Relaxed structures: YAgMg

One point defect at a time was put into YAgMg: Mg vacancy (9-fold site); Y vacancy; Mg-on-Ag antisite. The perfect cell has 27 atoms. Its lattice was held, and the atoms relaxed.

YAgMg (P31m), relaxed in r2SCAN:
{"group": "P31m", "cell": {"a": 7.099, "c": 4.833}, "sites": [["Ag", "3c", 0, 0.7631, 0.5002], ["Mg", "1a", 0, 0, 0.0001], ["Mg", "2b", "1/3", "2/3", 0.4999], ["Y", "3c", 0, 0.4465, 0.9999]]}

YAgMg (P31m), relaxed in PBEsol:
{"group": "P31m", "cell": {"a": 7.035, "c": 4.744}, "sites": [["Ag", "3c", 0, 0.2367, 0.4996], ["Mg", "1a", 0, 0, 0.9995], ["Mg", "2b", "1/3", "2/3", 0.5003], ["Y", "3c", 0, 0.5529, 0.0003]]}

A neutral Mg vacancy (9-fold site) in YAgMg (P31m), 27-atom cell, relaxed in r2SCAN:
{"group": "R3m", "cell": {"a": 12.296, "c": 14.498}, "sites": [["Ag", "9b", 0.1525, 0.0763, 0.1676], ["Ag", "9b", 0.159, 0.0795, 0.5045], ["Ag", "9b", 0.1615, 0.0807, 0.8285], ["Mg", "3a", 0, 0, 0.3351], ["Mg", "3a", 0, 0, 0.6701], ["Mg", "18c", 0.0134, 0.3467, 0.8333], ["Y", "9b", 0.0323, 0.5161, 0.0092], ["Y", "9b", 0.0446, 0.5223, 0.3242], ["Y", "9b", 0.1088, 0.5544, 0.6643]]}

A neutral Mg vacancy (9-fold site) in YAgMg (P31m), 27-atom cell, relaxed in PBEsol:
{"group": "R3m", "cell": {"a": 12.185, "c": 14.232}, "sites": [["Ag", "9b", 0.1527, 0.0763, 0.1665], ["Ag", "9b", 0.1591, 0.0795, 0.5032], ["Ag", "9b", 0.1603, 0.0802, 0.8282], ["Mg", "3a", 0, 0, 0.3347], ["Mg", "3a", 0, 0, 0.6675], ["Mg", "18c", 0.0002, 0.3213, 0.1674], ["Y", "9b", 0.0314, 0.5157, 0.0094], ["Y", "9b", 0.0434, 0.5217, 0.3262], ["Y", "9b", 0.1101, 0.555, 0.6641]]}

A neutral Y vacancy in YAgMg (P31m), 27-atom cell, relaxed in r2SCAN:
26
Lattice="3.5494 -6.1478 -4.8328 -7.0989 0 -4.8328 3.5494 6.1478 -4.8328" pbc="T T T"
Ag -0.67 -1.612 -12.044
Ag -0.67 1.612 -12.044
Ag 1.709 0 -11.734
Y 1.698 -2.512 -9.941
Y 1.698 2.512 -9.941
Y -3.294 0 -9.785
Y 4.431 0 -9.663
Mg -0.234 0 -9.621
Y -2.176 -3.038 -9.325
Y -2.176 3.038 -9.325
Mg 0.211 -4.474 -7.711
Mg 0.211 4.474 -7.711
Ag 1.819 0 -7.616
Mg 3.714 -2.124 -7.366
Mg 3.714 2.124 -7.366
Ag -0.788 -1.465 -7.187
Ag -0.788 1.465 -7.187
Ag 2.84 -4.65 -6.843
Ag 2.84 4.65 -6.843
Mg -3.773 -1.6 -6.723
Mg -3.773 1.6 -6.723
Y 1.383 -2.367 -5.09
Y 1.383 2.367 -5.09
Mg -6.358 0 -4.77
Mg -1.184 0 -4.683
Ag 1.41 0 -3.06

A neutral Y vacancy in YAgMg (P31m), 27-atom cell, relaxed in PBEsol:
26
Lattice="3.5176 -6.0926 -4.744 -7.0352 0 -4.744 3.5176 6.0926 -4.744" pbc="T T T"
Ag -0.653 -1.605 -11.879
Ag -0.653 1.605 -11.879
Ag 1.701 0 -11.498
Y 1.689 -2.473 -9.744
Y 1.689 2.473 -9.744
Y -3.325 0 -9.586
Mg -0.284 0 -9.481
Y 4.38 0 -9.509
Y -2.159 -3.004 -9.178
Y -2.159 3.004 -9.178
Mg 0.197 -4.416 -7.593
Mg 0.197 4.416 -7.593
Ag 1.769 0 -7.482
Mg 3.669 -2.07 -7.23
Mg 3.669 2.07 -7.23
Ag -0.756 -1.466 -7.053
Ag -0.756 1.466 -7.053
Ag 2.806 -4.593 -6.716
Ag 2.806 4.593 -6.716
Mg -3.696 -1.587 -6.577
Mg -3.696 1.587 -6.577
Y 1.38 -2.375 -4.962
Y 1.38 2.375 -4.962
Mg -6.334 0 -4.665
Mg -1.116 0 -4.585
Ag 1.4 0 -2.951

A neutral Mg-on-Ag antisite in YAgMg (P31m), 27-atom cell, relaxed in r2SCAN:
27
Lattice="3.5494 -6.1478 -4.8328 -7.0989 0 -4.8328 3.5494 6.1478 -4.8328" pbc="T T T"
Ag -0.921 -1.438 -12.066
Mg 1.525 0 -12.113
Ag -0.921 1.438 -12.066
Y -1.933 -3.439 -9.692
Y 1.599 -2.69 -9.702
Y 1.599 2.69 -9.702
Y -1.933 3.439 -9.692
Y -3.225 0 -9.646
Mg -0.095 0 -9.563
Y 3.908 0 -9.578
Mg 0.117 -4.098 -7.264
Mg -3.506 -2.112 -7.273
Mg -3.506 2.112 -7.273
Mg 0.117 4.098 -7.264
Mg 3.46 -2.069 -7.192
Ag -0.827 -1.483 -7.217
Ag 1.658 0 -7.246
Ag -0.827 1.483 -7.217
Mg 3.46 2.069 -7.192
Y -3.059 0 -4.92
Y 1.556 -2.788 -4.756
Mg 0.085 0 -4.843
Y 1.556 2.788 -4.756
Ag -0.784 -1.446 -2.484
Ag -0.784 1.446 -2.484
Ag 1.757 0 -2.4
Mg -0.079 0 -0.124

A neutral Mg-on-Ag antisite in YAgMg (P31m), 27-atom cell, relaxed in PBEsol:
27
Lattice="3.5176 -6.0926 -4.744 -7.0352 0 -4.744 3.5176 6.0926 -4.744" pbc="T T T"
Mg 1.519 0 -11.894
Ag -0.916 -1.42 -11.843
Ag -0.916 1.42 -11.843
Y -1.914 -3.41 -9.52
Y 1.587 -2.657 -9.517
Y -3.22 0 -9.459
Y 1.587 2.657 -9.517
Y -1.914 3.41 -9.52
Mg -0.119 0 -9.392
Y 3.866 0 -9.4
Mg 0.115 -4.061 -7.136
Mg -3.475 -2.098 -7.14
Mg 3.43 -2.043 -7.051
Ag -0.821 -1.47 -7.076
Ag -5.292 0 -7.078
Ag 1.638 0 -7.133
Ag -0.821 1.47 -7.076
Mg 3.43 2.043 -7.051
Mg -3.475 2.098 -7.14
Mg 0.115 4.061 -7.136
Y -3.007 0 -4.836
Mg 0.114 0 -4.756
Y 1.543 -2.781 -4.668
Y 1.543 2.781 -4.668
Ag -0.77 -1.435 -2.452
Ag -0.77 1.435 -2.452
Mg -0.096 0 -0.122
